Relaxed structures: VCoSi

Films of VCoSi with (110) faces were cut to different thicknesses. Each has the bulk's composition, and bare surfaces. Indices refer to the conventional cell of the ordered crystal (F-43m). The in-plane lattice was held at the bulk's, and all atoms relaxed.

The (110) surface of VCoSi (F-43m), 5.7 Å film, relaxed in r2SCAN (VASP):
9
Lattice="5.3814 0 0 0 3.8052 0 0 0 16.7907" pbc="T T F"
V 1.322 0 6.532
Si 3.99 0 6.534
Co 2.685 1.903 6.577
Co 0.082 0 8.395
Si 1.378 1.903 8.395
V 4.072 1.903 8.395
Co 2.685 1.903 10.213
V 1.322 0 10.259
Si 3.99 0 10.257

The (110) surface of VCoSi (F-43m), 5.7 Å film, relaxed in PBEsol (VASP):
9
Lattice="5.3617 0 0 0 3.7913 0 0 0 16.7907" pbc="T T F"
V 1.331 0 6.539
Si 3.967 0 6.552
Co 2.674 1.896 6.578
Co 0.075 0 8.395
Si 1.37 1.896 8.395
V 4.059 1.896 8.395
Si 3.967 0 10.239
Co 2.674 1.896 10.212
V 1.331 0 10.252

The (110) surface of VCoSi (F-43m), 7.6 Å film, relaxed in r2SCAN (VASP):
12
Lattice="5.3814 0 0 0 3.8052 0 0 0 18.686" pbc="T T F"
V 1.312 0 6.541
Si 3.975 0 6.523
Co 2.687 1.903 6.58
Co 0.044 0 8.377
Si 1.372 1.903 8.404
V 4.064 1.903 8.361
V 1.373 0 10.325
Si 4.063 0 10.282
Co 2.735 1.903 10.309
Co 5.377 0 12.106
V 4.002 1.903 12.145
Si 1.284 1.903 12.163

The (110) surface of VCoSi (F-43m), 7.6 Å film, relaxed in PBEsol (VASP):
12
Lattice="5.3617 0 0 0 3.7913 0 0 0 18.686" pbc="T T F"
Si 3.954 0 6.541
V 1.321 0 6.552
Co 2.673 1.896 6.587
Co 0.042 0 8.378
Si 1.366 1.896 8.411
V 4.05 1.896 8.369
V 1.369 0 10.317
Si 4.047 0 10.275
Co 2.723 1.896 10.308
Co 5.353 0 12.099
Si 1.273 1.896 12.145
V 4.001 1.896 12.134

The (110) surface of VCoSi (F-43m), 9.5 Å film, relaxed in r2SCAN (VASP):
15
Lattice="5.3814 0 0 0 3.8052 0 0 0 20.5813" pbc="T T F"
V 1.301 0 6.532
Si 3.969 0 6.522
Co 2.679 1.903 6.571
Co 0.047 0 8.378
Si 1.367 1.903 8.394
V 4.057 1.903 8.365
V 1.376 0 10.291
Si 4.061 0 10.291
Co 2.703 1.903 10.291
Co 0.047 0 12.204
Si 1.367 1.903 12.187
V 4.057 1.903 12.216
V 1.301 0 14.05
Co 2.679 1.903 14.011
Si 3.969 0 14.059

The (110) surface of VCoSi (F-43m), 9.5 Å film, relaxed in PBEsol (VASP):
15
Lattice="5.3617 0 0 0 3.7913 0 0 0 20.5813" pbc="T T F"
V 1.312 0 6.545
Si 3.946 0 6.547
Co 2.664 1.896 6.581
Co 0.043 0 8.383
Si 1.36 1.896 8.404
V 4.043 1.896 8.376
V 1.371 0 10.291
Si 4.049 0 10.291
Co 2.695 1.896 10.291
Co 0.043 0 12.199
Si 1.36 1.896 12.177
V 4.043 1.896 12.205
V 1.312 0 14.036
Si 3.946 0 14.035
Co 2.664 1.896 14

The (110) surface of VCoSi (F-43m), 11.4 Å film, relaxed in r2SCAN (VASP):
18
Lattice="5.3814 0 0 0 3.8052 0 0 0 22.4767" pbc="T T F"
V 1.297 0 6.528
Si 3.967 0 6.515
Co 2.675 1.903 6.568
Co 0.042 0 8.372
Si 1.364 1.903 8.394
V 4.053 1.903 8.357
V 1.367 0 10.296
Si 4.055 0 10.281
Co 2.705 1.903 10.291
Co 0.015 0 12.186
Si 1.365 1.903 12.196
V 4.058 1.903 12.181
V 1.362 0 14.119
Si 4.054 0 14.083
Co 2.732 1.903 14.105
Co 5.365 0 15.908
V 3.988 1.903 15.948
Si 1.276 1.903 15.962

The (110) surface of VCoSi (F-43m), 11.4 Å film, relaxed in PBEsol (VASP):
18
Lattice="5.3617 0 0 0 3.7913 0 0 0 22.4767" pbc="T T F"
V 1.31 0 6.546
Si 3.944 0 6.543
Co 2.66 1.896 6.584
Co 0.037 0 8.38
Si 1.356 1.896 8.408
V 4.038 1.896 8.372
V 1.363 0 10.297
Si 4.041 0 10.284
Co 2.697 1.896 10.295
Co 0.016 0 12.181
Si 1.36 1.896 12.192
V 4.043 1.896 12.179
V 1.357 0 14.104
Si 4.037 0 14.069
Co 2.718 1.896 14.097
Co 5.341 0 15.893
Si 1.264 1.896 15.934
V 3.991 1.896 15.931
